Relaxed structures: In4Al4NAs7

Hydrostatic pressure was applied to In4Al4NAs7. The atoms and the lattice relaxed at each pressure.

In4Al4NAs7 (R3m), relaxed in GAM (VASP):
{"group": "R3m", "cell": {"a": 4.163, "c": 81.37}, "sites": [["Al", "3a", 0, 0, 0.099], ["Al", "3a", 0, 0, 0.3454], ["Al", "3a", 0, 0, 0.8393], ["Al", "3a", 0, 0, 0.9714], ["As", "3a", 0, 0, 0.0022], ["As", "3a", 0, 0, 0.2489], ["As", "3a", 0, 0, 0.3759], ["As", "3a", 0, 0, 0.4963], ["As", "3a", 0, 0, 0.6283], ["As", "3a", 0, 0, 0.7553], ["As", "3a", 0, 0, 0.8698], ["In", "3a", 0, 0, 0.2159], ["In", "3a", 0, 0, 0.463], ["In", "3a", 0, 0, 0.595], ["In", "3a", 0, 0, 0.7222], ["N", "3a", 0, 0, 0.1221]]}

In4Al4NAs7 (R3m), relaxed in HISS (our DFT code):
{"group": "R3m", "cell": {"a": 4.05, "c": 79.143}, "sites": [["Al", "3a", 0, 0, 0.0287], ["Al", "3a", 0, 0, 0.161], ["Al", "3a", 0, 0, 0.6544], ["Al", "3a", 0, 0, 0.9008], ["As", "3a", 0, 0, 0.1303], ["As", "3a", 0, 0, 0.2445], ["As", "3a", 0, 0, 0.3721], ["As", "3a", 0, 0, 0.5042], ["As", "3a", 0, 0, 0.6236], ["As", "3a", 0, 0, 0.7513], ["As", "3a", 0, 0, 0.9978], ["In", "3a", 0, 0, 0.2775], ["In", "3a", 0, 0, 0.4051], ["In", "3a", 0, 0, 0.5372], ["In", "3a", 0, 0, 0.7841], ["N", "3a", 0, 0, 0.8774]]}

In4Al4NAs7 (R3m), at 1 GPa, relaxed in r2SCAN (our DFT code):
{"group": "R3m", "cell": {"a": 4.052, "c": 79.354}, "sites": [["Al", "3a", 0, 0, 0.0992], ["Al", "3a", 0, 0, 0.3456], ["Al", "3a", 0, 0, 0.8388], ["Al", "3a", 0, 0, 0.9714], ["As", "3a", 0, 0, 0.0023], ["As", "3a", 0, 0, 0.2487], ["As", "3a", 0, 0, 0.3761], ["As", "3a", 0, 0, 0.4958], ["As", "3a", 0, 0, 0.6282], ["As", "3a", 0, 0, 0.7555], ["As", "3a", 0, 0, 0.8695], ["In", "3a", 0, 0, 0.2159], ["In", "3a", 0, 0, 0.4627], ["In", "3a", 0, 0, 0.5952], ["In", "3a", 0, 0, 0.7226], ["N", "3a", 0, 0, 0.1226]]}

In4Al4NAs7 (R3m), at 1 GPa, relaxed in PBEsol (our DFT code):
{"group": "R3m", "cell": {"a": 4.043, "c": 79.18}, "sites": [["Al", "3a", 0, 0, 0.0992], ["Al", "3a", 0, 0, 0.3456], ["Al", "3a", 0, 0, 0.8387], ["Al", "3a", 0, 0, 0.9714], ["As", "3a", 0, 0, 0.0023], ["As", "3a", 0, 0, 0.2487], ["As", "3a", 0, 0, 0.3762], ["As", "3a", 0, 0, 0.4958], ["As", "3a", 0, 0, 0.6281], ["As", "3a", 0, 0, 0.7555], ["As", "3a", 0, 0, 0.8695], ["In", "3a", 0, 0, 0.2159], ["In", "3a", 0, 0, 0.4626], ["In", "3a", 0, 0, 0.5951], ["In", "3a", 0, 0, 0.7227], ["N", "3a", 0, 0, 0.1227]]}

In4Al4NAs7 (R3m), at 1 GPa, relaxed in GAM (VASP):
{"group": "R3m", "cell": {"a": 4.136, "c": 80.912}, "sites": [["Al", "3a", 0, 0, 0.0286], ["Al", "3a", 0, 0, 0.1608], ["Al", "3a", 0, 0, 0.6546], ["Al", "3a", 0, 0, 0.901], ["As", "3a", 0, 0, 0.1303], ["As", "3a", 0, 0, 0.2447], ["As", "3a", 0, 0, 0.3717], ["As", "3a", 0, 0, 0.5037], ["As", "3a", 0, 0, 0.6241], ["As", "3a", 0, 0, 0.7511], ["As", "3a", 0, 0, 0.9978], ["In", "3a", 0, 0, 0.2777], ["In", "3a", 0, 0, 0.4049], ["In", "3a", 0, 0, 0.537], ["In", "3a", 0, 0, 0.7841], ["N", "3a", 0, 0, 0.8779]]}

In4Al4NAs7 (R3m), at 1 GPa, relaxed in HSE06 (our DFT code):
{"group": "R3m", "cell": {"a": 4.055, "c": 79.232}, "sites": [["Al", "3a", 0, 0, 0.0286], ["Al", "3a", 0, 0, 0.1611], ["Al", "3a", 0, 0, 0.6544], ["Al", "3a", 0, 0, 0.9008], ["As", "3a", 0, 0, 0.1304], ["As", "3a", 0, 0, 0.2445], ["As", "3a", 0, 0, 0.3719], ["As", "3a", 0, 0, 0.5042], ["As", "3a", 0, 0, 0.6237], ["As", "3a", 0, 0, 0.7513], ["As", "3a", 0, 0, 0.9977], ["In", "3a", 0, 0, 0.2775], ["In", "3a", 0, 0, 0.405], ["In", "3a", 0, 0, 0.5373], ["In", "3a", 0, 0, 0.7841], ["N", "3a", 0, 0, 0.8774]]}

In4Al4NAs7 (R3m), at 1 GPa, relaxed in HISS (our DFT code):
{"group": "R3m", "cell": {"a": 4.032, "c": 78.847}, "sites": [["Al", "3a", 0, 0, 0.0287], ["Al", "3a", 0, 0, 0.1611], ["Al", "3a", 0, 0, 0.6544], ["Al", "3a", 0, 0, 0.9008], ["As", "3a", 0, 0, 0.1304], ["As", "3a", 0, 0, 0.2445], ["As", "3a", 0, 0, 0.372], ["As", "3a", 0, 0, 0.5042], ["As", "3a", 0, 0, 0.6237], ["As", "3a", 0, 0, 0.7513], ["As", "3a", 0, 0, 0.9978], ["In", "3a", 0, 0, 0.2774], ["In", "3a", 0, 0, 0.4051], ["In", "3a", 0, 0, 0.5372], ["In", "3a", 0, 0, 0.7841], ["N", "3a", 0, 0, 0.8774]]}

In4Al4NAs7 (R3m), at 2 GPa, relaxed in r2SCAN (our DFT code):
{"group": "R3m", "cell": {"a": 4.034, "c": 79.042}, "sites": [["Al", "3a", 0, 0, 0.0992], ["Al", "3a", 0, 0, 0.3456], ["Al", "3a", 0, 0, 0.8388], ["Al", "3a", 0, 0, 0.9714], ["As", "3a", 0, 0, 0.0023], ["As", "3a", 0, 0, 0.2487], ["As", "3a", 0, 0, 0.3761], ["As", "3a", 0, 0, 0.4958], ["As", "3a", 0, 0, 0.6282], ["As", "3a", 0, 0, 0.7555], ["As", "3a", 0, 0, 0.8695], ["In", "3a", 0, 0, 0.2159], ["In", "3a", 0, 0, 0.4627], ["In", "3a", 0, 0, 0.5952], ["In", "3a", 0, 0, 0.7226], ["N", "3a", 0, 0, 0.1226]]}

In4Al4NAs7 (R3m), at 2 GPa, relaxed in PBEsol (our DFT code):
{"group": "R3m", "cell": {"a": 4.023, "c": 78.86}, "sites": [["Al", "3a", 0, 0, 0.0286], ["Al", "3a", 0, 0, 0.1613], ["Al", "3a", 0, 0, 0.6544], ["Al", "3a", 0, 0, 0.9008], ["As", "3a", 0, 0, 0.1305], ["As", "3a", 0, 0, 0.2445], ["As", "3a", 0, 0, 0.3719], ["As", "3a", 0, 0, 0.5043], ["As", "3a", 0, 0, 0.6238], ["As", "3a", 0, 0, 0.7514], ["As", "3a", 0, 0, 0.9977], ["In", "3a", 0, 0, 0.2773], ["In", "3a", 0, 0, 0.4048], ["In", "3a", 0, 0, 0.5375], ["In", "3a", 0, 0, 0.7841], ["N", "3a", 0, 0, 0.8772]]}

In4Al4NAs7 (R3m), at 2 GPa, relaxed in GAM (VASP):
{"group": "R3m", "cell": {"a": 4.112, "c": 80.493}, "sites": [["Al", "3a", 0, 0, 0.0285], ["Al", "3a", 0, 0, 0.1609], ["Al", "3a", 0, 0, 0.6546], ["Al", "3a", 0, 0, 0.9009], ["As", "3a", 0, 0, 0.1303], ["As", "3a", 0, 0, 0.2447], ["As", "3a", 0, 0, 0.3717], ["As", "3a", 0, 0, 0.5038], ["As", "3a", 0, 0, 0.6242], ["As", "3a", 0, 0, 0.7512], ["As", "3a", 0, 0, 0.9978], ["In", "3a", 0, 0, 0.2777], ["In", "3a", 0, 0, 0.4049], ["In", "3a", 0, 0, 0.537], ["In", "3a", 0, 0, 0.7841], ["N", "3a", 0, 0, 0.8777]]}

In4Al4NAs7 (R3m), at 2 GPa, relaxed in HSE06 (our DFT code):
{"group": "R3m", "cell": {"a": 4.037, "c": 78.928}, "sites": [["Al", "3a", 0, 0, 0.0992], ["Al", "3a", 0, 0, 0.3456], ["Al", "3a", 0, 0, 0.8388], ["Al", "3a", 0, 0, 0.9714], ["As", "3a", 0, 0, 0.0023], ["As", "3a", 0, 0, 0.2487], ["As", "3a", 0, 0, 0.3762], ["As", "3a", 0, 0, 0.4958], ["As", "3a", 0, 0, 0.6281], ["As", "3a", 0, 0, 0.7556], ["As", "3a", 0, 0, 0.8695], ["In", "3a", 0, 0, 0.2159], ["In", "3a", 0, 0, 0.4627], ["In", "3a", 0, 0, 0.5951], ["In", "3a", 0, 0, 0.7226], ["N", "3a", 0, 0, 0.1227]]}

In4Al4NAs7 (R3m), at 2 GPa, relaxed in HISS (our DFT code):
{"group": "R3m", "cell": {"a": 4.015, "c": 78.565}, "sites": [["Al", "3a", 0, 0, 0.0992], ["Al", "3a", 0, 0, 0.3456], ["Al", "3a", 0, 0, 0.8389], ["Al", "3a", 0, 0, 0.9713], ["As", "3a", 0, 0, 0.0022], ["As", "3a", 0, 0, 0.2487], ["As", "3a", 0, 0, 0.3763], ["As", "3a", 0, 0, 0.4958], ["As", "3a", 0, 0, 0.628], ["As", "3a", 0, 0, 0.7555], ["As", "3a", 0, 0, 0.8696], ["In", "3a", 0, 0, 0.2159], ["In", "3a", 0, 0, 0.4628], ["In", "3a", 0, 0, 0.595], ["In", "3a", 0, 0, 0.7226], ["N", "3a", 0, 0, 0.1227]]}

In4Al4NAs7 (R3m), at 3 GPa, relaxed in r2SCAN (our DFT code):
{"group": "R3m", "cell": {"a": 4.016, "c": 78.75}, "sites": [["Al", "3a", 0, 0, 0.0992], ["Al", "3a", 0, 0, 0.3456], ["Al", "3a", 0, 0, 0.8387], ["Al", "3a", 0, 0, 0.9714], ["As", "3a", 0, 0, 0.0023], ["As", "3a", 0, 0, 0.2487], ["As", "3a", 0, 0, 0.3761], ["As", "3a", 0, 0, 0.4958], ["As", "3a", 0, 0, 0.6282], ["As", "3a", 0, 0, 0.7555], ["As", "3a", 0, 0, 0.8694], ["In", "3a", 0, 0, 0.2159], ["In", "3a", 0, 0, 0.4626], ["In", "3a", 0, 0, 0.5952], ["In", "3a", 0, 0, 0.7227], ["N", "3a", 0, 0, 0.1227]]}

In4Al4NAs7 (R3m), at 3 GPa, relaxed in PBEsol (our DFT code):
{"group": "R3m", "cell": {"a": 4.005, "c": 78.559}, "sites": [["Al", "3a", 0, 0, 0.0992], ["Al", "3a", 0, 0, 0.3456], ["Al", "3a", 0, 0, 0.8386], ["Al", "3a", 0, 0, 0.9714], ["As", "3a", 0, 0, 0.0023], ["As", "3a", 0, 0, 0.2486], ["As", "3a", 0, 0, 0.3762], ["As", "3a", 0, 0, 0.4957], ["As", "3a", 0, 0, 0.6281], ["As", "3a", 0, 0, 0.7556], ["As", "3a", 0, 0, 0.8694], ["In", "3a", 0, 0, 0.2159], ["In", "3a", 0, 0, 0.4625], ["In", "3a", 0, 0, 0.5952], ["In", "3a", 0, 0, 0.7228], ["N", "3a", 0, 0, 0.1229]]}

In4Al4NAs7 (R3m), at 3 GPa, relaxed in GAM (VASP):
{"group": "R3m", "cell": {"a": 4.09, "c": 80.101}, "sites": [["Al", "3a", 0, 0, 0.0285], ["Al", "3a", 0, 0, 0.161], ["Al", "3a", 0, 0, 0.6546], ["Al", "3a", 0, 0, 0.9009], ["As", "3a", 0, 0, 0.1304], ["As", "3a", 0, 0, 0.2447], ["As", "3a", 0, 0, 0.3717], ["As", "3a", 0, 0, 0.5038], ["As", "3a", 0, 0, 0.6242], ["As", "3a", 0, 0, 0.7512], ["As", "3a", 0, 0, 0.9978], ["In", "3a", 0, 0, 0.2776], ["In", "3a", 0, 0, 0.4048], ["In", "3a", 0, 0, 0.537], ["In", "3a", 0, 0, 0.7841], ["N", "3a", 0, 0, 0.8776]]}

In4Al4NAs7 (R3m), at 3 GPa, relaxed in HSE06 (our DFT code):
{"group": "R3m", "cell": {"a": 4.019, "c": 78.642}, "sites": [["Al", "3a", 0, 0, 0.0992], ["Al", "3a", 0, 0, 0.3456], ["Al", "3a", 0, 0, 0.8388], ["Al", "3a", 0, 0, 0.9714], ["As", "3a", 0, 0, 0.0023], ["As", "3a", 0, 0, 0.2487], ["As", "3a", 0, 0, 0.3762], ["As", "3a", 0, 0, 0.4957], ["As", "3a", 0, 0, 0.6281], ["As", "3a", 0, 0, 0.7556], ["As", "3a", 0, 0, 0.8695], ["In", "3a", 0, 0, 0.2159], ["In", "3a", 0, 0, 0.4627], ["In", "3a", 0, 0, 0.5951], ["In", "3a", 0, 0, 0.7226], ["N", "3a", 0, 0, 0.1227]]}

In4Al4NAs7 (R3m), at 3 GPa, relaxed in HISS (our DFT code):
{"group": "R3m", "cell": {"a": 3.999, "c": 78.299}, "sites": [["Al", "3a", 0, 0, 0.0992], ["Al", "3a", 0, 0, 0.3456], ["Al", "3a", 0, 0, 0.8389], ["Al", "3a", 0, 0, 0.9713], ["As", "3a", 0, 0, 0.0022], ["As", "3a", 0, 0, 0.2486], ["As", "3a", 0, 0, 0.3763], ["As", "3a", 0, 0, 0.4957], ["As", "3a", 0, 0, 0.628], ["As", "3a", 0, 0, 0.7555], ["As", "3a", 0, 0, 0.8696], ["In", "3a", 0, 0, 0.2159], ["In", "3a", 0, 0, 0.4628], ["In", "3a", 0, 0, 0.595], ["In", "3a", 0, 0, 0.7226], ["N", "3a", 0, 0, 0.1227]]}
